Relaxed structures: ScZnRhO4

In ScZnRhO4, one Rh atom in 4 was replaced by Ru or Pb. All runs used one cell of 28 atoms, in which the atoms and the lattice relaxed.

Ru substituting for Rh in ScZnRhO4 (Imma), 1 in 4, spin-polarized, relaxed in r2SCAN:
{"group": "P2/m", "cell": {"a": 6.084, "b": 6.164, "c": 8.473, "beta": 90.26}, "sites": [["O", "2m", 0.0177, 0, 0.2486], ["O", "2m", 0.4803, 0, 0.2436], ["O", "2n", 0.0169, 0.5, 0.2557], ["O", "2n", 0.4786, 0.5, 0.2562], ["O", "4o", 0.2491, 0.2297, 0], ["O", "4o", 0.2505, 0.2729, 0.5], ["Rh", "1d", 0.5, 0, 0], ["Rh", "1f", 0, 0.5, 0.5], ["Rh", "1h", 0.5, 0.5, 0.5], ["Ru", "1a", 0, 0, 0], ["Sc", "4o", 0.2472, 0.2495, 0.2506], ["Zn", "2m", 0.2513, 0, 0.6304], ["Zn", "2n", 0.2539, 0.5, 0.8662]]}

Ru substituting for Rh in ScZnRhO4 (Imma), 1 in 4, spin-polarized, relaxed in PBEsol:
{"group": "P2/m", "cell": {"a": 6.139, "b": 6.129, "c": 8.314, "beta": 90.19}, "sites": [["O", "2m", 0.022, 0, 0.2521], ["O", "2m", 0.4824, 0, 0.2543], ["O", "2n", 0.0215, 0.5, 0.2467], ["O", "2n", 0.4798, 0.5, 0.2471], ["O", "4o", 0.2493, 0.2235, 0.5046], ["O", "4o", 0.2501, 0.2766, 0.9969], ["Rh", "1b", 0, 0.5, 0], ["Rh", "1c", 0, 0, 0.5], ["Rh", "1e", 0.5, 0.5, 0], ["Ru", "1g", 0.5, 0, 0.5], ["Sc", "4o", 0.2501, 0.2498, 0.2507], ["Zn", "2m", 0.2492, 0, 0.8666], ["Zn", "2n", 0.2485, 0.5, 0.6342]]}

Ru substituting for Rh in ScZnRhO4 (Imma), 1 in 4, spin-polarized, relaxed in r2SCAN+rVV10:
{"group": "P2/m", "cell": {"a": 6.072, "b": 6.151, "c": 8.433, "beta": 90.27}, "sites": [["O", "2m", 0.0176, 0, 0.249], ["O", "2m", 0.4801, 0, 0.2442], ["O", "2n", 0.0169, 0.5, 0.2552], ["O", "2n", 0.4784, 0.5, 0.2557], ["O", "4o", 0.2492, 0.2297, 0.9994], ["O", "4o", 0.2505, 0.2729, 0.5006], ["Rh", "1d", 0.5, 0, 0], ["Rh", "1f", 0, 0.5, 0.5], ["Rh", "1h", 0.5, 0.5, 0.5], ["Ru", "1a", 0, 0, 0], ["Sc", "4o", 0.2471, 0.2495, 0.2506], ["Zn", "2m", 0.2515, 0, 0.6302], ["Zn", "2n", 0.254, 0.5, 0.8664]]}

Pb substituting for Rh in ScZnRhO4 (Imma), 1 in 4, spin-polarized, relaxed in r2SCAN:
{"group": "P2/m", "cell": {"a": 6.197, "b": 6.199, "c": 8.598, "beta": 91.58}, "sites": [["O", "2m", 0.0102, 0, 0.2627], ["O", "2m", 0.4745, 0, 0.2563], ["O", "2n", 0.0053, 0.5, 0.2437], ["O", "2n", 0.4589, 0.5, 0.2716], ["O", "4o", 0.2242, 0.2526, 0.0109], ["O", "4o", 0.248, 0.2222, 0.5039], ["Pb", "1e", 0.5, 0.5, 0], ["Rh", "1b", 0, 0.5, 0], ["Rh", "1c", 0, 0, 0.5], ["Rh", "1g", 0.5, 0, 0.5], ["Sc", "4o", 0.2352, 0.2475, 0.2595], ["Zn", "2m", 0.253, 0, 0.8661], ["Zn", "2n", 0.2568, 0.5, 0.6279]]}

Pb substituting for Rh in ScZnRhO4 (Imma), 1 in 4, spin-polarized, relaxed in PBEsol:
{"group": "P2/m", "cell": {"a": 6.186, "b": 6.171, "c": 8.541, "beta": 91.69}, "sites": [["O", "2m", 0.0094, 0, 0.2629], ["O", "2m", 0.4737, 0, 0.256], ["O", "2n", 0.0046, 0.5, 0.2437], ["O", "2n", 0.4563, 0.5, 0.2736], ["O", "4o", 0.223, 0.2529, 0.0108], ["O", "4o", 0.2481, 0.2201, 0.5064], ["Pb", "1e", 0.5, 0.5, 0], ["Rh", "1b", 0, 0.5, 0], ["Rh", "1c", 0, 0, 0.5], ["Rh", "1g", 0.5, 0, 0.5], ["Sc", "4o", 0.2342, 0.2471, 0.2607], ["Zn", "2m", 0.2539, 0, 0.8658], ["Zn", "2n", 0.2577, 0.5, 0.63]]}

Pb substituting for Rh in ScZnRhO4 (Imma), 1 in 4, spin-polarized, relaxed in r2SCAN+rVV10:
{"group": "P2/m", "cell": {"a": 6.185, "b": 6.182, "c": 8.557, "beta": 91.65}, "sites": [["O", "2m", 0.0096, 0, 0.2621], ["O", "2m", 0.4739, 0, 0.2557], ["O", "2n", 0.0048, 0.5, 0.2442], ["O", "2n", 0.4582, 0.5, 0.2721], ["O", "4o", 0.2243, 0.2526, 0.0105], ["O", "4o", 0.2481, 0.2221, 0.5048], ["Pb", "1e", 0.5, 0.5, 0], ["Rh", "1b", 0, 0.5, 0], ["Rh", "1c", 0, 0, 0.5], ["Rh", "1g", 0.5, 0, 0.5], ["Sc", "4o", 0.2345, 0.2475, 0.2596], ["Zn", "2m", 0.2544, 0, 0.8659], ["Zn", "2n", 0.2571, 0.5, 0.6279]]}
